Relaxed structures: CdCr2S4

In CdCr2S4, the spins of the Cr atoms were started parallel, alternating in sign from one plane of Cr to the next, or absent. The atoms, the lattice and the sizes of the moments relaxed in each state.

CdCr2S4 (Fd-3m), spins ferromagnetic, relaxed in r2SCAN:
{"group": "Fd-3m", "origin": 2, "cell": {"a": 10.284}, "sites": [["Cd", "8a", 0.125, 0.125, 0.125], ["Cr", "16d", 0, 0, 0.5], ["S", "32e", 0.0152, 0.0152, 0.7348]]}

CdCr2S4 (started in Fd-3m), spins alternating (001) planes, relaxed in r2SCAN:
{"group": "I4_1/amd", "origin": 2, "cell": {"a": 7.276, "c": 10.264}, "sites": [["Cd", "4b", 0, 0.25, 0.375], ["Cr", "8c", 0, 0, 0], ["S", "16h", 0, 0.0304, 0.7643]]}

CdCr2S4 (Fd-3m), no spin, relaxed in r2SCAN:
{"group": "Fd-3m", "origin": 2, "cell": {"a": 10.049}, "sites": [["Cd", "8a", 0.125, 0.125, 0.125], ["Cr", "16d", 0, 0, 0.5], ["S", "32e", 0.0155, 0.0155, 0.7345]]}
